Relaxed structures: IrB

In IrB, one Ir atom in 16 was replaced by Mn, Co or Cu. All runs used one cell of 32 atoms, in which the atoms and the lattice relaxed.

IrB (Cmcm), relaxed in BEEF-vdW (VASP):
{"group": "Cmcm", "cell": {"a": 4.064, "b": 5.817, "c": 3.912}, "sites": [["B", "4c", 0, 0.3989, 0.25], ["Ir", "4c", 0, 0.2379, 0.75]]}

IrB (Cmcm), relaxed in r2SCAN+rVV10 (our DFT code):
{"group": "Cmcm", "cell": {"a": 3.991, "b": 5.816, "c": 3.917}, "sites": [["B", "4c", 0, 0.396, 0.25], ["Ir", "4c", 0, 0.2435, 0.75]]}

Mn substituting for Ir in IrB (Cmcm), 1 in 16, relaxed in r2SCAN (our DFT code):
32
Lattice="0 0 7.7877 3.9861 -5.8306 3.8938 3.9792 5.8245 3.8938" pbc="T T T"
Mn 1.98 -1.563 2.913
B 2.002 0.456 2.913
B 1.98 -0.606 4.655
Ir 3.958 -1.414 4.849
Ir 2.002 1.501 4.85
B 4 -3.499 4.862
B 3.993 2.33 4.859
Ir 3.984 4.416 4.871
Ir 4 -4.41 6.807
B 3.947 -2.299 6.807
Ir 1.982 -1.45 6.807
Ir 5.964 -1.505 6.807
B 2.002 0.615 6.807
B 5.985 0.582 6.807
Ir 3.995 1.419 6.807
B 4.023 3.527 6.807
Ir 3.984 4.416 8.743
B 4 -3.499 8.752
Ir 3.958 -1.414 8.765
B 5.963 -0.61 8.757
Ir 2.002 1.501 8.763
Ir 5.984 1.49 8.757
B 3.993 2.33 8.755
B 1.98 -0.606 8.958
Ir 3.994 -4.41 10.701
B 3.914 -2.303 10.701
Ir 5.964 -1.509 10.701
B 5.984 0.585 10.701
Ir 3.987 1.42 10.701
B 3.992 3.53 10.701
B 5.963 -0.61 12.644
Ir 5.984 1.49 12.644

Mn substituting for Ir in IrB (Cmcm), 1 in 16, relaxed in PBEsol (our DFT code):
32
Lattice="0 0 7.4809 4.0829 -5.6738 3.7404 4.0217 5.6308 3.7404" pbc="T T T"
Mn 1.81 -1.606 2.798
B 2.243 0.36 2.798
B 1.825 -0.525 4.487
B 4.303 -3.34 4.667
Ir 3.849 -1.304 4.653
Ir 2.217 1.544 4.658
B 4.275 2.335 4.679
Ir 3.853 4.376 4.674
Ir 4.272 -4.402 6.538
B 3.825 -2.344 6.538
Ir 5.891 -1.585 6.538
Ir 1.85 -1.524 6.538
B 2.233 0.505 6.538
B 6.284 0.46 6.538
Ir 4.243 1.272 6.538
B 3.86 3.341 6.538
B 4.303 -3.34 8.41
Ir 3.849 -1.304 8.424
B 5.867 -0.54 8.416
Ir 2.217 1.544 8.419
Ir 6.269 1.516 8.41
B 4.275 2.335 8.398
Ir 3.853 4.376 8.403
B 1.825 -0.525 8.59
Ir 4.272 -4.402 10.279
B 3.752 -2.357 10.279
Ir 5.886 -1.599 10.279
B 6.275 0.458 10.279
Ir 4.228 1.272 10.279
B 3.832 3.335 10.279
B 5.867 -0.54 12.142
Ir 6.269 1.516 12.147

Mn substituting for Ir in IrB (Cmcm), 1 in 16, relaxed in BEEF-vdW (VASP):
32
Lattice="0 0 7.6981 4.0755 -5.7894 3.849 4.0622 5.779 3.849" pbc="T T T"
Mn 1.995 -1.596 2.879
B 2.071 0.428 2.879
B 1.999 -0.569 4.607
B 4.11 -3.446 4.803
Ir 4.017 -1.347 4.792
Ir 2.071 1.555 4.792
B 4.113 2.345 4.805
Ir 4.045 4.445 4.814
Ir 4.113 -4.438 6.728
B 4.006 -2.317 6.728
Ir 6.068 -1.563 6.728
Ir 2.002 -1.496 6.728
B 6.139 0.537 6.728
B 2.073 0.586 6.728
Ir 4.108 1.353 6.728
B 4.087 3.475 6.728
Ir 4.045 4.445 8.642
B 4.11 -3.446 8.654
Ir 4.017 -1.347 8.665
B 6.065 -0.588 8.657
Ir 6.139 1.523 8.658
Ir 2.071 1.555 8.664
B 4.113 2.345 8.652
B 1.999 -0.569 8.85
Ir 4.108 -4.441 10.577
B 3.963 -2.322 10.577
Ir 6.067 -1.573 10.577
B 6.138 0.536 10.577
Ir 4.1 1.352 10.577
B 4.051 3.475 10.577
B 6.065 -0.588 12.498
Ir 6.139 1.523 12.496

Mn substituting for Ir in IrB (Cmcm), 1 in 16, relaxed in r2SCAN+rVV10 (our DFT code):
32
Lattice="0 0 7.7331 3.9941 -5.7876 3.8666 3.9899 5.7834 3.8666" pbc="T T T"
Mn 1.978 -1.566 2.892
B 2.013 0.447 2.892
B 1.98 -0.591 4.623
B 4.011 -3.464 4.827
Ir 3.961 -1.383 4.815
Ir 2.012 1.514 4.815
B 4.01 2.325 4.825
Ir 3.989 4.407 4.836
Ir 4.013 -4.398 6.759
B 3.95 -2.293 6.759
Ir 1.982 -1.456 6.759
Ir 5.972 -1.517 6.759
B 2.013 0.605 6.759
B 6.004 0.566 6.759
Ir 4.011 1.392 6.759
B 4.031 3.496 6.759
B 4.011 -3.464 8.691
Ir 3.961 -1.383 8.703
B 5.97 -0.599 8.695
Ir 2.012 1.514 8.703
Ir 6.004 1.496 8.697
B 4.01 2.325 8.693
Ir 3.989 4.407 8.682
B 1.98 -0.591 8.895
Ir 4.007 -4.398 10.626
B 3.914 -2.295 10.626
Ir 5.971 -1.522 10.626
B 6.003 0.568 10.626
Ir 4.003 1.392 10.626
B 3.999 3.497 10.626
B 5.97 -0.599 12.556
Ir 6.004 1.496 12.554

Mn substituting for Ir in IrB (Cmcm), 1 in 16, relaxed in HSE06 (our DFT code):
32
Lattice="0 0 7.5547 4.0594 -5.6838 3.7774 4.0198 5.6556 3.7774" pbc="T T T"
Mn 1.849 -1.589 2.826
B 2.187 0.395 2.826
B 1.856 -0.555 4.493
B 4.237 -3.369 4.71
Ir 3.87 -1.326 4.703
Ir 2.178 1.519 4.703
B 4.214 2.314 4.723
Ir 3.88 4.363 4.723
Ir 4.211 -4.366 6.603
B 3.847 -2.302 6.603
Ir 1.871 -1.494 6.603
Ir 5.905 -1.55 6.603
B 2.187 0.535 6.603
B 6.229 0.498 6.603
Ir 4.199 1.303 6.603
B 3.91 3.386 6.603
B 4.237 -3.369 8.496
Ir 3.87 -1.326 8.503
B 5.888 -0.559 8.495
Ir 2.178 1.519 8.503
Ir 6.217 1.502 8.494
B 4.214 2.314 8.483
Ir 3.88 4.363 8.483
B 1.856 -0.555 8.713
Ir 4.217 -4.379 10.38
B 3.792 -2.317 10.38
Ir 5.901 -1.556 10.38
B 6.22 0.503 10.38
Ir 4.188 1.311 10.38
B 3.876 3.386 10.38
B 5.888 -0.559 12.266
Ir 6.217 1.502 12.267

Co substituting for Ir in IrB (Cmcm), 1 in 16, relaxed in r2SCAN (our DFT code):
32
Lattice="0 0 7.7983 3.982 -5.8356 3.8991 3.982 5.8356 3.8991" pbc="T T T"
Co 1.991 -1.465 2.924
B 1.991 0.532 2.924
Ir 3.954 -1.421 4.845
B 1.991 -0.625 4.782
B 3.982 -3.518 4.878
Ir 1.991 1.482 4.867
B 3.982 2.317 4.87
Ir 4.01 4.415 4.903
Ir 3.986 -4.418 6.824
B 3.968 -2.307 6.824
Ir 1.991 -1.467 6.824
Ir 5.973 -1.497 6.824
B 1.991 0.621 6.824
B 5.973 0.603 6.824
Ir 3.989 1.44 6.824
B 4.014 3.542 6.824
Ir 4.01 4.415 8.744
B 3.982 -3.518 8.769
Ir 3.954 -1.421 8.802
B 5.973 -0.606 8.777
Ir 1.991 1.482 8.78
Ir 5.973 1.489 8.777
B 3.982 2.317 8.777
B 1.991 -0.625 8.865
Ir 3.975 -4.396 10.723
B 3.95 -2.294 10.723
Ir 5.973 -1.502 10.723
B 5.973 0.596 10.723
Ir 3.978 1.418 10.723
B 3.996 3.528 10.723
B 5.973 -0.606 12.669
Ir 5.973 1.489 12.669

Co substituting for Ir in IrB (Cmcm), 1 in 16, relaxed in PBEsol (our DFT code):
32
Lattice="0 0 7.5574 4.029 -5.737 3.7787 4.029 5.737 3.7787" pbc="T T T"
Co 2.014 -1.51 2.834
B 2.014 0.476 2.834
B 2.014 -0.559 4.632
B 4.027 -3.409 4.727
Ir 4 -1.318 4.698
Ir 2.014 1.547 4.718
B 4.031 2.328 4.72
Ir 4.058 4.419 4.749
Ir 4.035 -4.428 6.613
B 4.015 -2.32 6.613
Ir 6.043 -1.551 6.613
Ir 2.014 -1.517 6.613
B 6.043 0.543 6.613
B 2.014 0.566 6.613
Ir 4.037 1.336 6.613
B 4.07 3.434 6.613
B 4.027 -3.409 8.499
Ir 4 -1.318 8.528
B 6.043 -0.553 8.507
Ir 2.014 1.547 8.507
Ir 6.043 1.54 8.51
B 4.031 2.328 8.505
Ir 4.058 4.419 8.477
B 2.014 -0.559 8.594
Ir 4.02 -4.401 10.391
B 3.988 -2.303 10.391
Ir 6.043 -1.568 10.391
B 6.043 0.527 10.391
Ir 4.022 1.309 10.391
B 4.043 3.417 10.391
B 6.043 -0.553 12.276
Ir 6.043 1.54 12.273

Co substituting for Ir in IrB (Cmcm), 1 in 16, relaxed in BEEF-vdW (VASP):
32
Lattice="0 0 7.7173 4.0658 -5.7919 3.8587 4.0658 5.7919 3.8587" pbc="T T T"
Co 2.033 -1.513 2.894
B 2.033 0.496 2.894
B 2.033 -0.585 4.727
B 4.064 -3.461 4.828
Ir 4.036 -1.353 4.796
Ir 2.033 1.537 4.817
B 4.067 2.331 4.819
Ir 4.096 4.439 4.85
Ir 4.072 -4.446 6.753
B 4.051 -2.321 6.753
Ir 2.033 -1.507 6.753
Ir 6.099 -1.544 6.753
B 2.033 0.593 6.753
B 6.099 0.567 6.753
Ir 4.074 1.372 6.753
B 4.101 3.484 6.753
B 4.064 -3.461 8.678
Ir 4.036 -1.353 8.709
B 6.099 -0.575 8.686
Ir 2.033 1.537 8.688
Ir 6.099 1.533 8.689
B 4.067 2.331 8.686
Ir 4.096 4.439 8.655
B 2.033 -0.585 8.778
Ir 4.057 -4.42 10.611
B 4.03 -2.308 10.611
Ir 6.099 -1.556 10.611
B 6.099 0.554 10.611
Ir 4.06 1.346 10.611
B 4.081 3.471 10.611
B 6.099 -0.575 12.537
Ir 6.099 1.533 12.534

Co substituting for Ir in IrB (Cmcm), 1 in 16, relaxed in r2SCAN+rVV10 (our DFT code):
32
Lattice="0 0 7.7453 3.9897 -5.793 3.8727 3.9897 5.793 3.8727" pbc="T T T"
Co 1.995 -1.473 2.905
B 1.995 0.517 2.905
B 1.995 -0.608 4.747
B 3.989 -3.483 4.845
Ir 3.961 -1.391 4.813
Ir 1.995 1.494 4.834
B 3.991 2.31 4.836
Ir 4.018 4.402 4.869
Ir 3.994 -4.407 6.777
B 3.975 -2.3 6.777
Ir 1.995 -1.472 6.777
Ir 5.985 -1.507 6.777
B 1.995 0.611 6.777
B 5.985 0.588 6.777
Ir 3.997 1.411 6.777
B 4.025 3.507 6.777
B 3.989 -3.483 8.709
Ir 3.961 -1.391 8.741
B 5.985 -0.595 8.718
Ir 1.995 1.494 8.72
Ir 5.985 1.496 8.718
B 3.991 2.31 8.718
Ir 4.018 4.402 8.686
B 1.995 -0.608 8.808
Ir 3.982 -4.382 10.65
B 3.955 -2.286 10.65
Ir 5.985 -1.515 10.65
B 5.985 0.578 10.65
Ir 3.985 1.386 10.65
B 4.004 3.493 10.65
B 5.985 -0.595 12.582
Ir 5.985 1.496 12.581

Co substituting for Ir in IrB (Cmcm), 1 in 16, relaxed in HSE06 (our DFT code):
32
Lattice="0 0 7.6353 4.0148 -5.7361 3.8176 4.0148 5.7361 3.8176" pbc="T T T"
Co 2.007 -1.484 2.863
B 2.007 0.493 2.863
Ir 3.985 -1.347 4.744
B 2.007 -0.592 4.691
B 4.015 -3.434 4.777
Ir 2.007 1.505 4.765
B 4.015 2.302 4.767
Ir 4.045 4.389 4.8
Ir 4.019 -4.396 6.681
B 4.002 -2.295 6.681
Ir 2.007 -1.497 6.681
Ir 6.022 -1.517 6.681
B 2.007 0.584 6.681
B 6.022 0.572 6.681
Ir 4.023 1.369 6.681
B 4.037 3.46 6.681
B 4.015 -3.434 8.585
Ir 3.985 -1.347 8.618
B 6.022 -0.569 8.592
Ir 2.007 1.505 8.597
Ir 6.022 1.513 8.596
B 4.015 2.302 8.594
Ir 4.045 4.389 8.561
B 2.007 -0.592 8.67
Ir 4.006 -4.367 10.498
B 3.993 -2.276 10.498
Ir 6.022 -1.522 10.498
B 6.022 0.563 10.498
Ir 4.011 1.34 10.498
B 4.027 3.441 10.498
B 6.022 -0.569 12.405
Ir 6.022 1.513 12.401

Cu substituting for Ir in IrB (Cmcm), 1 in 16, relaxed in r2SCAN (our DFT code):
32
Lattice="0 0 7.8806 3.962 -5.9141 3.9403 3.962 5.9141 3.9403" pbc="T T T"
Cu 1.981 -1.38 2.955
B 1.981 0.795 2.955
B 3.947 -3.577 4.901
Ir 3.931 -1.476 4.886
B 1.981 -0.631 4.943
Ir 1.981 1.48 4.942
B 3.977 2.338 4.949
Ir 3.993 4.438 4.964
Ir 3.964 -4.418 6.895
B 3.963 -2.326 6.895
Ir 1.981 -1.507 6.895
Ir 5.943 -1.496 6.895
B 1.981 0.589 6.895
B 5.943 0.603 6.895
Ir 3.97 1.446 6.895
B 3.946 3.551 6.895
B 1.981 -0.631 8.848
Ir 1.981 1.48 8.849
B 3.977 2.338 8.842
Ir 3.993 4.438 8.827
B 3.947 -3.577 8.89
Ir 3.931 -1.476 8.905
B 5.943 -0.638 8.87
Ir 5.943 1.459 8.875
Ir 3.954 -4.468 10.836
B 3.978 -2.363 10.836
Ir 5.943 -1.505 10.836
B 5.943 0.606 10.836
Ir 3.96 1.496 10.836
B 3.961 3.588 10.836
B 5.943 -0.638 12.802
Ir 5.943 1.459 12.797

Cu substituting for Ir in IrB (Cmcm), 1 in 16, relaxed in PBEsol (our DFT code):
32
Lattice="0 0 7.5315 4.0497 -5.7664 3.7658 4.0497 5.7664 3.7658" pbc="T T T"
Cu 2.025 -1.546 2.824
B 2.025 0.603 2.824
B 4.03 -3.417 4.69
Ir 4.013 -1.32 4.679
B 2.025 -0.53 4.676
Ir 2.025 1.58 4.722
B 4.069 2.349 4.725
Ir 4.087 4.447 4.736
Ir 4.058 -4.431 6.59
B 4.044 -2.331 6.59
Ir 6.075 -1.583 6.59
Ir 2.025 -1.538 6.59
B 2.025 0.548 6.59
B 6.075 0.508 6.59
Ir 4.062 1.31 6.59
B 4.016 3.409 6.59
Ir 4.087 4.447 8.445
B 4.03 -3.417 8.49
Ir 4.013 -1.32 8.501
B 6.075 -0.565 8.463
B 2.025 -0.53 8.504
Ir 6.075 1.523 8.479
Ir 2.025 1.58 8.458
B 4.069 2.349 8.455
Ir 4.038 -4.456 10.356
B 4.084 -2.358 10.356
Ir 6.075 -1.571 10.356
B 6.075 0.531 10.356
Ir 4.042 1.335 10.356
B 4.055 3.435 10.356
B 6.075 -0.565 12.249
Ir 6.075 1.523 12.233

Cu substituting for Ir in IrB (Cmcm), 1 in 16, relaxed in BEEF-vdW (VASP):
32
Lattice="0 0 7.7248 4.0791 -5.8321 3.8624 4.0791 5.8321 3.8624" pbc="T T T"
Cu 2.04 -1.512 2.897
B 2.04 0.679 2.897
B 4.059 -3.481 4.807
Ir 4.042 -1.368 4.796
B 2.04 -0.566 4.817
Ir 2.04 1.56 4.848
B 4.1 2.351 4.849
Ir 4.116 4.464 4.86
Ir 4.087 -4.444 6.759
B 4.077 -2.332 6.759
Ir 6.119 -1.568 6.759
Ir 2.04 -1.539 6.759
B 6.119 0.539 6.759
B 2.04 0.565 6.759
Ir 4.093 1.352 6.759
B 4.046 3.466 6.759
B 4.059 -3.481 8.712
Ir 4.042 -1.368 8.723
B 2.04 -0.566 8.702
B 6.119 -0.595 8.682
Ir 6.119 1.51 8.697
Ir 2.04 1.56 8.67
B 4.1 2.351 8.669
Ir 4.116 4.464 8.658
Ir 4.066 -4.48 10.622
B 4.112 -2.366 10.622
Ir 6.119 -1.558 10.622
B 6.119 0.562 10.622
Ir 4.072 1.388 10.622
B 4.081 3.5 10.622
Ir 6.119 1.51 12.546
B 6.119 -0.595 12.561

Cu substituting for Ir in IrB (Cmcm), 1 in 16, relaxed in r2SCAN+rVV10 (our DFT code):
32
Lattice="0 0 7.7983 3.9832 -5.853 3.8992 3.9832 5.853 3.8992" pbc="T T T"
Cu 1.992 -1.407 2.924
B 1.992 0.744 2.924
Ir 3.951 -1.43 4.838
B 3.965 -3.525 4.851
B 1.992 -0.603 4.877
Ir 1.992 1.505 4.892
B 4.002 2.328 4.896
Ir 4.015 4.423 4.91
Ir 3.986 -4.405 6.824
B 3.98 -2.316 6.824
Ir 1.992 -1.505 6.824
Ir 5.975 -1.517 6.824
B 1.992 0.583 6.824
B 5.975 0.575 6.824
Ir 3.994 1.405 6.824
B 3.968 3.504 6.824
Ir 4.015 4.423 8.738
B 3.965 -3.525 8.796
Ir 3.951 -1.43 8.809
B 1.992 -0.603 8.77
B 5.975 -0.623 8.773
Ir 1.992 1.505 8.756
Ir 5.975 1.467 8.781
B 4.002 2.328 8.751
Ir 3.972 -4.448 10.723
B 3.998 -2.349 10.723
Ir 5.975 -1.52 10.723
B 5.975 0.584 10.723
Ir 3.98 1.448 10.723
B 3.986 3.537 10.723
B 5.975 -0.623 12.672
Ir 5.975 1.467 12.664

Cu substituting for Ir in IrB (Cmcm), 1 in 16, relaxed in HSE06 (our DFT code):
32
Lattice="0 0 7.6333 4.0387 -5.7648 3.8167 4.0387 5.7648 3.8167" pbc="T T T"
Cu 2.019 -1.506 2.863
B 2.019 0.749 2.863
B 4.018 -3.441 4.742
Ir 4.008 -1.351 4.747
B 2.019 -0.593 4.784
Ir 2.019 1.516 4.796
B 4.059 2.324 4.799
Ir 4.069 4.414 4.795
Ir 4.045 -4.394 6.679
B 4.048 -2.307 6.679
Ir 2.019 -1.551 6.679
Ir 6.058 -1.542 6.679
B 2.019 0.532 6.679
B 6.058 0.54 6.679
Ir 4.054 1.339 6.679
B 4.003 3.44 6.679
B 4.018 -3.441 8.616
Ir 4.008 -1.351 8.612
B 2.019 -0.593 8.574
B 6.058 -0.578 8.577
Ir 2.019 1.516 8.562
Ir 6.058 1.501 8.596
B 4.059 2.324 8.559
Ir 4.069 4.414 8.563
Ir 4.024 -4.426 10.496
B 4.074 -2.325 10.496
Ir 6.058 -1.526 10.496
B 6.058 0.565 10.496
Ir 4.032 1.371 10.496
B 4.029 3.458 10.496
B 6.058 -0.578 12.415
Ir 6.058 1.501 12.395
